Relaxed structures: ZnO

Films of ZnO with (100) faces were cut to different thicknesses. Each has the bulk's composition, and bare surfaces. The in-plane lattice was held at the bulk's, and all atoms relaxed.

The (100) surface of ZnO (P42/mnm), 11.0 Å film, relaxed in PBEsol (VASP):
16
Lattice="5.5278 0 0 0 3.2487 0 0 0 22.0303" pbc="T T F"
O 1.034 1.624 6.565
Zn 4.744 1.624 6.903
Zn 1.807 0 7.165
O 3.803 0 7.271
O 1.745 0 9.264
Zn 3.704 0 9.337
Zn 0.987 1.624 9.979
O 4.514 1.624 10.014
O 1.013 1.624 12.016
Zn 4.541 1.624 12.051
Zn 1.824 0 12.693
O 3.782 0 12.766
O 1.725 0 14.76
Zn 3.721 0 14.865
Zn 0.784 1.624 15.127
O 4.494 1.624 15.466
